Relaxed structures: Ba2FeMoO6

In Ba2FeMoO6, one Mo atom in 4 was replaced by V, Ta or W. All runs used one cell of 40 atoms, in which the atoms and the lattice relaxed.

Ba2FeMoO6 (Fm-3m), spin-polarized, relaxed in PBE (Quantum ESPRESSO):
{"group": "Fm-3m", "cell": {"a": 8.139}, "sites": [["Ba", "8c", 0.25, 0.25, 0.25], ["Fe", "4b", 0, 0, 0.5], ["Mo", "4a", 0, 0, 0], ["O", "24e", 0, 0, 0.241]]}

V substituting for Mo in Ba2FeMoO6 (Fm-3m), 1 in 4, spin-polarized, relaxed in PBE (Quantum ESPRESSO):
{"group": "Pm-3m", "cell": {"a": 8.107}, "sites": [["Ba", "8g", 0.2459, 0.2459, 0.2459], ["Fe", "1b", 0.5, 0.5, 0.5], ["Fe", "3d", 0, 0, 0.5], ["Mo", "3c", 0, 0.5, 0.5], ["O", "6e", 0, 0, 0.24], ["O", "6f", 0.2407, 0.5, 0.5], ["O", "12h", 0, 0.2588, 0.5], ["V", "1a", 0, 0, 0]]}

Ta substituting for Mo in Ba2FeMoO6 (Fm-3m), 1 in 4, spin-polarized, relaxed in PBE (Quantum ESPRESSO):
{"group": "Pm-3m", "cell": {"a": 8.156}, "sites": [["Ba", "8g", 0.2498, 0.2498, 0.2498], ["Fe", "1b", 0.5, 0.5, 0.5], ["Fe", "3d", 0, 0, 0.5], ["Mo", "3c", 0, 0.5, 0.5], ["O", "6e", 0, 0, 0.2468], ["O", "6f", 0.2409, 0.5, 0.5], ["O", "12h", 0, 0.2602, 0.5], ["Ta", "1a", 0, 0, 0]]}

W substituting for Mo in Ba2FeMoO6 (Fm-3m), 1 in 4, spin-polarized, relaxed in PBE (Quantum ESPRESSO):
{"group": "Pm-3m", "cell": {"a": 8.147}, "sites": [["Ba", "8g", 0.251, 0.251, 0.251], ["Fe", "1b", 0.5, 0.5, 0.5], ["Fe", "3d", 0, 0, 0.5], ["Mo", "3c", 0, 0.5, 0.5], ["O", "6e", 0, 0, 0.2397], ["O", "6f", 0.241, 0.5, 0.5], ["O", "12h", 0, 0.2585, 0.5], ["W", "1a", 0, 0, 0]]}

W substituting for Mo in Ba2FeMoO6 (Fm-3m), 1 in 4, spin-polarized, relaxed in r2SCAN (VASP):
{"group": "Pm-3m", "cell": {"a": 8.076}, "sites": [["Ba", "8g", 0.2508, 0.2508, 0.2508], ["Fe", "1b", 0.5, 0.5, 0.5], ["Fe", "3d", 0, 0, 0.5], ["Mo", "3c", 0, 0.5, 0.5], ["O", "6e", 0, 0, 0.2399], ["O", "6f", 0.2419, 0.5, 0.5], ["O", "12h", 0, 0.2565, 0.5], ["W", "1a", 0, 0, 0]]}
